Trigonal BaGa2B2Se7 from first principles

BaGa2B2Se7 was modelled from BaGa2B2O7 (R32) by replacing O by Se.

We optimised the atoms and lattice with plane-wave HSE06 in VASP, keeping the symmetry. For comparison we relaxed it with r2SCAN (VASP) and the machine-learned potential MACE-MPA-0.

Computing times, on virtual CPUs of a shared Intel Xeon server
Method | k-points | One run
HSE06 (VASP) | 3×3×3 | not given
r2SCAN (VASP) | 5×5×5 | not given
SCAN (GPAW) | 5×5×5 | 46 min on 4 CPUs
TM (VASP) | 5×5×5 | not given
SCAN0 (VASP) | 3×3×3 | not given
MACE-MPA-0 | n/a | under 1 s on 1 CPU
One run is the wall time to compute the 12-atom cell from scratch, at fixed geometry with those k-points, plus any analysis of its bands, orbitals and charges, which differs between methods. Semilocal runs correct the energies, forces and stresses of HSE06 (VASP) for a coarse k-mesh, and a single run's time leaves them out.

A machine-learned potential finds that this structure, once disturbed, distorts and gains at least 111 meV per atom. The HSE06 k-mesh is coarse, which can put its gap about 0.05 eV off.

{"space_group": "R32 (No. 155, hexagonal axes)", "abc_angstrom": [6.359, 6.359, 33.752], "angles": [90, 90, 120], "sites": [["B", "6c", 0, 0, 0.2589], ["Se", "3b", 0, 0, 0.5], ["Se", "18f", 0.3525, 0.0379, 0.0735], ["Ga", "6c", 0, 0, 0.4319], ["Ba", "3a", 0, 0, 0]]}

Property | Method and value
Band gap (eV) | HSE06 gives 2.11, r2SCAN gives 1.53
Formation energy (eV/atom) | HSE06 gives −0.610, r2SCAN gives −0.615, MACE-MPA-0 gives −0.500
Volume per atom (Å³) | HSE06 gives 32.84, r2SCAN gives 32.87, MACE-MPA-0 gives 33.63
Harmonic-mean electron mass (m_e) | r2SCAN gives 0.615
Highest TO phonon at Γ (cm⁻¹) | MACE-MPA-0 gives 677

In HSE06 the gap is direct. SCAN0 typically makes a semiconductor's gap 0.7 eV too wide. The hybrid SCAN0 in the program VASP disagrees on the band gap, giving 2.99 eV.

At 0 K, PBEsol in the program VASP finds it unstable, with imaginary vibration at the zone centre (down to 115i cm⁻¹).